In5SnAs3Te (P1)

This crystal was derived from In5SnSb3Te (P1) by replacing Sb by As.

We optimised the atoms and lattice with plane-wave r2SCAN in VASP. We then ran the hybrid HSE06 (VASP) on the result. For comparison we relaxed it with PBEsol (VASP) and the machine-learned potential PET-OMat-S.

Computing times, on virtual CPUs of a shared Intel Xeon server
Method | k-points | One run
r2SCAN (VASP) | 5×4×4 | not given
r2SCAN (GPAW) | 5×4×4 | 6.3 min on 8 CPUs
PBEsol (VASP) | 5×4×4 | not given
SOGGA11-X (VASP) | 3×2×2 | not given
HSE06 (VASP) | 3×2×2 | not given
PET-OMat-S | n/a | under 1 s on 1 CPU
One run is the wall time to compute the 10-atom cell from scratch, at fixed geometry with those k-points, plus any analysis of its bands, orbitals and charges, which differs between methods.

Spin-orbit coupling is left out of the properties listed below, though the crystal holds Te.

Triclinic, P1 (No. 1), with a = 6.324 Å, b = 7.715 Å, c = 7.746 Å, α = 80.8°, β = 66.1°, γ = 65.8°
In (0.998, 0.993, 0.016), (0.584, 0.214, 0.577), (0.204, 0.392, 0.201), (0.765, 0.577, 0.802), (0.434, 0.785, 0.371)
Sn (0.148, 0.297, 0.896)
As (0.754, 0.494, 0.486), (0.338, 0.691, 0.103), (0.549, 0.090, 0.292)
Te (0.951, 0.887, 0.687)

Property | Method and value
Band gap (eV) | r2SCAN gives 0.00, HSE06 gives 0.23, PBEsol gives 0.00
Formation energy (eV/atom) | r2SCAN gives −0.313, PBEsol gives −0.142, PET-OMat-S gives −0.193
Volume per atom (Å³) | r2SCAN gives 31.51, PBEsol gives 31.08, PET-OMat-S gives 32.75
Bulk modulus (GPa) | PET-OMat-S gives 40

It has no band gap in r2SCAN.

At 0 K, PET-OMat-S finds no imaginary vibration in a supercell of 80 atoms.